Relaxed structures: InGa4P4Sb

Films of InGa4P4Sb with (100) faces were cut to different thicknesses. Each has the bulk's composition, and bare surfaces. Indices refer to the conventional cell of the ordered crystal (Imm2). The in-plane lattice was held at the bulk's, and all atoms relaxed.

InGa4P4Sb (Imm2), relaxed in HSE06:
{"group": "Imm2", "cell": {"a": 3.992, "b": 20.234, "c": 5.655}, "sites": [["Ga", "4d", 0, 0.2025, 0.0068], ["Ga", "4d", 0, 0.3869, 0.0094], ["In", "2a", 0, 0, 0.9555], ["P", "4d", 0, 0.1111, 0.7432], ["P", "4d", 0, 0.2959, 0.7465], ["Sb", "2b", 0, 0.5, 0.7827]]}

The (100) surface of InGa4P4Sb (Imm2), 4.0 Å film, relaxed in HSE06:
20
Lattice="5.6538 0 0 0 20.2331 0 0 0 14.9869" pbc="T T F"
Sb 3.848 0 5.88
P 4.058 4.101 6.403
P 4.071 7.972 6.358
P 4.071 12.261 6.358
P 4.058 16.132 6.403
Ga 2.99 2.168 7.149
Ga 2.99 18.065 7.149
Ga 3.064 6.052 7.21
Ga 3.064 14.182 7.21
In 3.123 10.117 7.315
In 0.296 0 7.672
Ga 0.237 4.065 7.777
Ga 0.163 7.949 7.838
Ga 0.163 12.284 7.838
Ga 0.237 16.168 7.777
P 1.244 2.145 8.629
P 1.231 6.015 8.584
P 1.231 14.218 8.584
P 1.244 18.088 8.629
Sb 1.022 10.117 9.107

The (100) surface of InGa4P4Sb (Imm2), 4.0 Å film, relaxed in PBEsol:
20
Lattice="5.6242 0 0 0 20.1461 0 0 0 14.9869" pbc="T T F"
Sb 3.808 0 5.89
P 4.044 7.935 6.337
P 4.044 12.211 6.337
P 4.037 4.081 6.395
P 4.037 16.065 6.395
Ga 2.978 2.161 7.176
Ga 3.054 6.025 7.217
Ga 3.054 14.121 7.217
Ga 2.978 17.985 7.176
In 3.119 10.073 7.332
In 0.307 0 7.655
Ga 0.242 4.048 7.77
Ga 0.166 7.912 7.811
Ga 0.166 12.234 7.811
Ga 0.242 16.098 7.77
P 1.225 5.992 8.592
P 1.225 14.154 8.592
P 1.232 2.138 8.65
P 1.232 18.008 8.65
Sb 0.996 10.073 9.096

The (100) surface of InGa4P4Sb (Imm2), 4.0 Å film, relaxed in r2SCAN:
20
Lattice="5.6451 0 0 0 20.2166 0 0 0 14.9869" pbc="T T F"
Sb 3.831 0 5.879
P 4.053 4.095 6.415
P 4.065 7.96 6.36
P 4.065 12.257 6.36
P 4.053 16.122 6.415
Ga 2.984 2.166 7.155
Ga 3.064 6.044 7.211
Ga 3.064 14.172 7.211
Ga 2.984 18.051 7.155
In 3.118 10.108 7.32
In 0.295 0 7.667
Ga 0.241 4.064 7.776
Ga 0.162 7.942 7.832
Ga 0.162 12.274 7.832
Ga 0.241 16.153 7.776
P 1.243 2.149 8.627
P 1.231 6.013 8.572
P 1.231 14.203 8.572
P 1.243 18.068 8.627
Sb 1.008 10.108 9.108

The (100) surface of InGa4P4Sb (Imm2), 6.0 Å film, relaxed in HSE06:
30
Lattice="5.6538 0 0 0 20.2331 0 0 0 16.9739" pbc="T T F"
Sb 4.13 0 5.939
P 4.307 7.866 6.315
P 4.307 12.367 6.315
P 4.235 4.091 6.399
P 4.235 16.142 6.399
In 3.207 10.117 6.699
Ga 2.98 2.179 6.863
Ga 3.019 6.018 6.899
Ga 3.019 14.215 6.899
Ga 2.98 18.054 6.863
In 5.498 0 8.487
P 1.261 2.157 8.487
Ga 5.449 4.077 8.487
P 1.247 6.011 8.487
Ga 5.348 7.846 8.487
Sb 1.059 10.117 8.487
Ga 5.348 12.387 8.487
P 1.247 14.222 8.487
Ga 5.449 16.156 8.487
P 1.261 18.076 8.487
Ga 2.98 2.179 10.111
Ga 3.019 6.018 10.075
Ga 3.019 14.215 10.075
Ga 2.98 18.054 10.111
In 3.207 10.117 10.274
P 4.235 4.091 10.574
P 4.235 16.142 10.574
P 4.307 7.866 10.659
P 4.307 12.367 10.659
Sb 4.13 0 11.035

The (100) surface of InGa4P4Sb (Imm2), 6.0 Å film, relaxed in PBEsol:
30
Lattice="5.6242 0 0 0 20.1461 0 0 0 16.9739" pbc="T T F"
Sb 4.114 0 5.935
P 4.294 7.823 6.309
P 4.294 12.323 6.309
P 4.228 4.07 6.397
P 4.228 16.076 6.397
In 3.198 10.073 6.728
Ga 2.975 2.166 6.883
Ga 3.007 5.985 6.917
Ga 3.007 14.161 6.917
Ga 2.975 17.98 6.883
In 5.445 0 8.487
P 1.248 2.148 8.487
Ga 5.405 4.057 8.487
P 1.233 5.977 8.487
Ga 5.291 7.789 8.487
Sb 1.019 10.073 8.487
Ga 5.291 12.357 8.487
P 1.233 14.169 8.487
Ga 5.405 16.089 8.487
P 1.248 17.998 8.487
Ga 2.975 2.166 10.091
Ga 3.007 5.985 10.057
Ga 3.007 14.161 10.057
Ga 2.975 17.98 10.091
In 3.198 10.073 10.246
P 4.228 4.07 10.577
P 4.228 16.076 10.577
P 4.294 7.823 10.665
P 4.294 12.323 10.665
Sb 4.114 0 11.039

The (100) surface of InGa4P4Sb (Imm2), 6.0 Å film, relaxed in r2SCAN:
30
Lattice="5.6451 0 0 0 20.2166 0 0 0 16.9739" pbc="T T F"
Sb 4.115 0 5.932
P 4.303 7.849 6.317
P 4.303 12.368 6.317
P 4.23 4.083 6.405
P 4.23 16.134 6.405
In 3.205 10.108 6.697
Ga 2.976 2.176 6.866
Ga 3.017 6.006 6.902
Ga 3.017 14.21 6.902
Ga 2.976 18.04 6.866
In 5.48 0 8.487
P 1.261 2.157 8.487
Ga 5.443 4.073 8.487
P 1.247 6.003 8.487
Ga 5.336 7.832 8.487
Sb 1.049 10.108 8.487
Ga 5.336 12.385 8.487
P 1.247 14.213 8.487
Ga 5.443 16.143 8.487
P 1.261 18.059 8.487
Ga 2.976 2.176 10.108
Ga 3.017 6.006 10.072
Ga 3.017 14.21 10.072
Ga 2.976 18.04 10.108
In 3.205 10.108 10.276
P 4.23 4.083 10.569
P 4.23 16.134 10.569
P 4.303 7.849 10.657
P 4.303 12.368 10.657
Sb 4.115 0 11.041

The (100) surface of InGa4P4Sb (Imm2), 7.9 Å film, relaxed in HSE06:
40
Lattice="5.6538 0 0 0 20.2331 0 0 0 18.9608" pbc="T T F"
Sb 4.069 0 5.884
P 4.32 7.848 6.288
P 4.32 12.385 6.288
P 4.244 4.104 6.415
P 4.244 16.129 6.415
In 3.291 10.117 6.755
Ga 3.046 2.188 6.979
Ga 3.058 6.029 7.003
Ga 3.058 14.204 7.003
Ga 3.046 18.046 6.979
In 5.653 0 8.24
Ga 5.526 4.085 8.41
Ga 5.448 7.863 8.369
Ga 5.448 12.37 8.369
Ga 5.526 16.148 8.41
P 1.299 6.014 8.547
Sb 1.142 10.117 8.453
P 1.299 14.219 8.547
P 1.317 2.183 8.555
P 1.317 18.05 8.555
P 4.126 4.102 10.414
P 4.144 7.933 10.406
P 4.144 12.3 10.406
P 4.126 16.131 10.414
Sb 3.969 0 10.508
Ga 2.622 2.253 10.591
Ga 2.699 6.031 10.55
Ga 2.699 14.202 10.55
Ga 2.622 17.98 10.591
In 2.826 10.117 10.721
Ga 0.231 4.087 11.958
Ga 0.219 7.929 11.981
Ga 0.219 12.304 11.981
Ga 0.231 16.146 11.958
In 0.464 0 12.206
P 1.417 6.012 12.546
P 1.417 14.221 12.546
P 1.493 2.268 12.673
P 1.493 17.965 12.673
Sb 1.242 10.117 13.077

The (100) surface of InGa4P4Sb (Imm2), 7.9 Å film, relaxed in PBEsol:
40
Lattice="5.6242 0 0 0 20.1461 0 0 0 18.9608" pbc="T T F"
Sb 4.051 0 5.902
P 4.306 7.803 6.283
P 4.306 12.343 6.283
P 4.233 4.084 6.42
P 4.233 16.062 6.42
In 3.294 10.073 6.781
Ga 3.041 2.176 7.011
Ga 3.047 5.999 7.023
Ga 3.047 14.147 7.023
Ga 3.041 17.97 7.011
In 5.611 0 8.266
Ga 5.491 4.067 8.42
Ga 5.407 7.816 8.37
Sb 1.114 10.073 8.437
Ga 5.407 12.33 8.37
Ga 5.491 16.079 8.42
P 1.304 2.176 8.568
P 1.288 5.984 8.554
P 1.288 14.162 8.554
P 1.304 17.97 8.568
P 4.1 4.089 10.407
P 4.116 7.897 10.393
P 4.116 12.249 10.393
P 4.1 16.057 10.407
Sb 3.926 0 10.524
Ga 2.679 6.006 10.541
Ga 2.679 14.14 10.541
Ga 2.595 2.257 10.591
Ga 2.595 17.889 10.591
In 2.799 10.073 10.695
Ga 0.235 4.074 11.937
Ga 0.229 7.897 11.95
Ga 0.229 12.249 11.95
Ga 0.235 16.072 11.937
In 0.482 0 12.18
P 1.421 5.989 12.541
P 1.421 14.157 12.541
P 1.494 2.27 12.678
P 1.494 17.876 12.678
Sb 1.239 10.073 13.059

The (100) surface of InGa4P4Sb (Imm2), 7.9 Å film, relaxed in r2SCAN:
40
Lattice="5.6451 0 0 0 20.2166 0 0 0 18.9608" pbc="T T F"
Sb 4.055 0 5.89
P 4.317 7.829 6.288
P 4.317 12.388 6.288
P 4.24 4.094 6.43
P 4.24 16.122 6.43
In 3.295 10.108 6.745
Ga 3.039 2.185 6.989
Ga 3.055 6.018 7.002
Ga 3.055 14.199 7.002
Ga 3.039 18.032 6.989
In 5.636 0 8.253
Ga 5.52 4.083 8.421
Ga 5.439 7.851 8.368
Sb 1.132 10.108 8.433
Ga 5.439 12.366 8.368
Ga 5.52 16.134 8.421
P 1.299 6.008 8.542
P 1.299 14.208 8.542
P 1.316 2.186 8.561
P 1.316 18.031 8.561
P 4.121 4.1 10.419
P 4.138 7.922 10.4
P 4.138 12.294 10.4
P 4.121 16.117 10.419
Sb 3.955 0 10.527
Ga 2.697 6.026 10.54
Ga 2.697 14.191 10.54
Ga 2.616 2.258 10.593
Ga 2.616 17.959 10.593
In 2.814 10.108 10.708
Ga 0.232 4.09 11.959
Ga 0.217 7.923 11.972
Ga 0.217 12.293 11.972
Ga 0.232 16.126 11.959
In 0.472 0 12.216
P 1.417 6.014 12.531
P 1.417 14.203 12.531
P 1.494 2.279 12.673
P 1.494 17.937 12.673
Sb 1.232 10.108 13.071
